Relaxed structures: HfSnS2Se2

A uniaxial stress strained HfSnS2Se2 along [001]. Positive strain is tensile. Indices refer to the conventional cell of the ordered crystal (Pm). On the hexagonal axes of the simpler crystal in which Sn and Hf aren't told apart, [001] is of the type <10-10>. The atoms and the rest of the lattice relaxed, so that the only stress is the imposed one.

HfSnS2Se2 (Pm), -1% uniaxial strain along [001], relaxed in PBE+D3(BJ) (VASP):
{"group": "Pm", "cell": {"a": 6.003, "b": 3.675, "c": 6.476, "beta": 91.0}, "sites": [["Hf", "1a", 0.9623, 0, 0.8353], ["S", "1a", 0.7539, 0, 0.1696], ["S", "1b", 0.747, 0.5, 0.6627], ["Se", "1a", 0.2627, 0, 0.5227], ["Se", "1b", 0.2589, 0.5, 0.9844], ["Sn", "1b", 0.0152, 0.5, 0.3253]]}

HfSnS2Se2 (Pm), +1% uniaxial strain along [001], relaxed in PBE+D3(BJ) (VASP):
{"group": "Pm", "cell": {"a": 5.967, "b": 3.66, "c": 6.607, "beta": 90.84}, "sites": [["Hf", "1a", 0.9606, 0, 0.836], ["S", "1a", 0.7549, 0, 0.1695], ["S", "1b", 0.7474, 0.5, 0.6641], ["Se", "1a", 0.2608, 0, 0.523], ["Se", "1b", 0.2591, 0.5, 0.9845], ["Sn", "1b", 0.0172, 0.5, 0.3229]]}

HfSnS2Se2 (Pm), +2% uniaxial strain along [001], relaxed in PBE+D3(BJ) (VASP):
{"group": "Pm", "cell": {"a": 5.945, "b": 3.654, "c": 6.672, "beta": 90.81}, "sites": [["Hf", "1a", 0.9596, 0, 0.8362], ["S", "1a", 0.7552, 0, 0.1694], ["S", "1b", 0.7472, 0.5, 0.6653], ["Se", "1a", 0.2598, 0, 0.5233], ["Se", "1b", 0.2596, 0.5, 0.9846], ["Sn", "1b", 0.0186, 0.5, 0.3212]]}

HfSnS2Se2 (Pm), +2% uniaxial strain along [001], other dimensions held, relaxed in PBE+D3(BJ) (VASP):
{"group": "Pm", "cell": {"a": 5.984, "b": 3.667, "c": 6.672, "beta": 90.9}, "sites": [["Hf", "1a", 0.9593, 0, 0.836], ["S", "1a", 0.7573, 0, 0.1693], ["S", "1b", 0.7488, 0.5, 0.6652], ["Se", "1a", 0.2581, 0, 0.5237], ["Se", "1b", 0.2576, 0.5, 0.9845], ["Sn", "1b", 0.0188, 0.5, 0.3213]]}
